Fe9Se7S (F-43m)

Fe9Se7S was built from Co9Se8 (Fm-3m) by replacing Co by Fe, then replacing 12.5% of the Se by S in an ordered pattern.

The geometry is from PBEsol (VASP, 450 eV cutoff) under symmetry constraints. Values from the machine-learned potential SevenNet-l3i5 follow a separate relaxation.

Computing times, on virtual CPUs of a shared Intel Xeon server
Method | k-points | One run
PBEsol (VASP) | 5×5×5 | not given
HSE06 (VASP) | 3×3×3 | not given
SevenNet-l3i5 | n/a | 1.5 s on 1 CPU
PBEsol+DMFT (w2dynamics) | 6×6×6 | 23 min on 8 CPUs
One run is the wall time to compute the 17-atom cell from scratch, at fixed geometry with those k-points, plus any analysis of its bands, orbitals and charges, which differs between methods. DMFT's k-points and times are for primitive cells, which can have fewer atoms, and one run covers its bands and all the iterations of its loop.

The formation energy's elemental references include the S8 molecule. Bulk Fe9Se7S was computed with parallel spins. At its relaxed geometry under PBEsol, one antiparallel start ends about 95 meV per magnetic atom higher, and no other order was tried.

data_Fe9Se7S
_symmetry_space_group_name_H-M 'F-43m'
_symmetry_Int_Tables_number 216
_cell_length_a 10.231
_cell_length_b 10.231
_cell_length_c 10.231
_cell_angle_alpha 90
_cell_angle_beta 90
_cell_angle_gamma 90
loop_
_atom_site_label
_atom_site_fract_x
_atom_site_fract_y
_atom_site_fract_z
Fe1 0 0 0
Fe2 0.1253 0.1253 0.6253
Fe3 0.1159 0.1159 0.3841
S1 0.25 0.25 0.75
Se1 0.25 0.25 0.25
Se2 0 0 0.2283

Formation energy (eV/atom): SevenNet-l3i5 gives −0.176
Volume per atom (Å³): SevenNet-l3i5 gives 16.09
Bulk modulus (GPa): SevenNet-l3i5 gives 67

Dynamical mean-field theory (PBEsol+DMFT in w2dynamics; U = 6.6 eV and J = 0.82 eV on Fe d; a static U of 3 eV on S p and 3 eV on Se p) describes the paramagnet at 600 K. Such results depend on U and J, and some true Mott insulators stay metals. The paramagnet is a metal whose quasiparticles are damped, so its mass enhancement is rough. It has a mass enhancement of 4.2 and unscreened d moments of up to 1.9 μB.

At 0 K, SevenNet-l3i5 finds no imaginary vibration at the zone centre. Its PBEsol energy of mixing from Fe9Se8 and Fe9S8 in the Fm-3m structure is +12 meV/atom.